Relaxed structures: SnGe15

One point defect at a time was put into SnGe15: Ge vacancy (site 1 of 11); Ge vacancy (site 9 of 11). The perfect cell has 32 atoms. Its lattice was held, and the atoms relaxed.

A neutral Ge vacancy (site 1 of 11) in SnGe15 (Amm2), 32-atom cell, relaxed in r2SCAN (our DFT code):
{"group": "Imm2", "cell": {"a": 8.115, "b": 8.118, "c": 22.872}, "sites": [["Ge", "2a", 0, 0, 0.2523], ["Ge", "2a", 0, 0, 0.745], ["Ge", "2b", 0, 0.5, 0.2485], ["Ge", "2b", 0, 0.5, 0.5032], ["Ge", "2b", 0, 0.5, 0.7527], ["Ge", "4c", 0.2428, 0.5, 0.9292], ["Ge", "4c", 0.2428, 0, 0.9442], ["Ge", "4c", 0.2448, 0.5, 0.184], ["Ge", "4c", 0.2494, 0.5, 0.6906], ["Ge", "4d", 0, 0.1935, 0.056], ["Ge", "4d", 0, 0.2432, 0.8109], ["Ge", "4d", 0, 0.254, 0.3122], ["Ge", "4d", 0, 0.2612, 0.568], ["Ge", "8e", 0.2399, 0.2414, 0.1248], ["Ge", "8e", 0.2479, 0.239, 0.875], ["Sn", "2a", 0, 0, 0.5009], ["Sn", "2b", 0, 0.5, 0.0074]]}

A neutral Ge vacancy (site 1 of 11) in SnGe15 (Amm2), 32-atom cell, relaxed in PBEsol (GPAW):
{"group": "Imm2", "cell": {"a": 8.127, "b": 8.155, "c": 22.857}, "sites": [["Ge", "2a", 0, 0, 0.2542], ["Ge", "2a", 0, 0, 0.7441], ["Ge", "2b", 0, 0.5, 0.2486], ["Ge", "2b", 0, 0.5, 0.4987], ["Ge", "2b", 0, 0.5, 0.752], ["Ge", "4c", 0.2212, 0, 0.9487], ["Ge", "4c", 0.2401, 0.5, 0.9293], ["Ge", "4c", 0.2441, 0.5, 0.1829], ["Ge", "4c", 0.2485, 0, 0.1904], ["Ge", "4d", 0, 0.1834, 0.0525], ["Ge", "4d", 0, 0.2432, 0.8107], ["Ge", "4d", 0, 0.2562, 0.314], ["Ge", "4d", 0, 0.2655, 0.5675], ["Ge", "8e", 0.2374, 0.2407, 0.1235], ["Ge", "8e", 0.2457, 0.2352, 0.8764], ["Sn", "2a", 0, 0, 0.501], ["Sn", "2b", 0, 0.5, 0.0097]]}

A neutral Ge vacancy (site 9 of 11) in SnGe15 (Amm2), 32-atom cell, relaxed in r2SCAN (our DFT code):
{"group": "Imm2", "cell": {"a": 8.115, "b": 8.118, "c": 22.872}, "sites": [["Ge", "2a", 0, 0, 0.1882], ["Ge", "2a", 0, 0, 0.4428], ["Ge", "2a", 0, 0, 0.6796], ["Ge", "2a", 0, 0, 0.9354], ["Ge", "2b", 0, 0.5, 0.1773], ["Ge", "2b", 0, 0.5, 0.6896], ["Ge", "2b", 0, 0.5, 0.9408], ["Ge", "4c", 0.2348, 0.5, 0.4899], ["Ge", "4c", 0.2469, 0, 0.252], ["Ge", "4c", 0.2497, 0.5, 0.0035], ["Ge", "4d", 0, 0.2405, 0.1211], ["Ge", "4d", 0, 0.2548, 0.8765], ["Ge", "4d", 0, 0.2549, 0.3845], ["Ge", "4d", 0, 0.2571, 0.6229], ["Ge", "8e", 0.2433, 0.2399, 0.3183], ["Ge", "8e", 0.2474, 0.2615, 0.5589], ["Sn", "4c", 0.2478, 0.5, 0.2504]]}

A neutral Ge vacancy (site 9 of 11) in SnGe15 (Amm2), 32-atom cell, relaxed in PBEsol (GPAW):
{"group": "Imm2", "cell": {"a": 8.127, "b": 8.155, "c": 22.857}, "sites": [["Ge", "2a", 0, 0, 0.1789], ["Ge", "2a", 0, 0, 0.4386], ["Ge", "2a", 0, 0, 0.6882], ["Ge", "2a", 0, 0, 0.9398], ["Ge", "2b", 0, 0.5, 0.1916], ["Ge", "2b", 0, 0.5, 0.4407], ["Ge", "2b", 0, 0.5, 0.6747], ["Ge", "4c", 0.2173, 0.5, 0.9848], ["Ge", "4c", 0.2447, 0, 0.7537], ["Ge", "4c", 0.2476, 0, 0.0032], ["Ge", "4d", 0, 0.2377, 0.6192], ["Ge", "4d", 0, 0.2514, 0.3766], ["Ge", "4d", 0, 0.2592, 0.1231], ["Ge", "4d", 0, 0.2735, 0.8902], ["Ge", "8e", 0.2389, 0.242, 0.8201], ["Ge", "8e", 0.245, 0.265, 0.0571], ["Sn", "4c", 0.2467, 0.5, 0.7506]]}
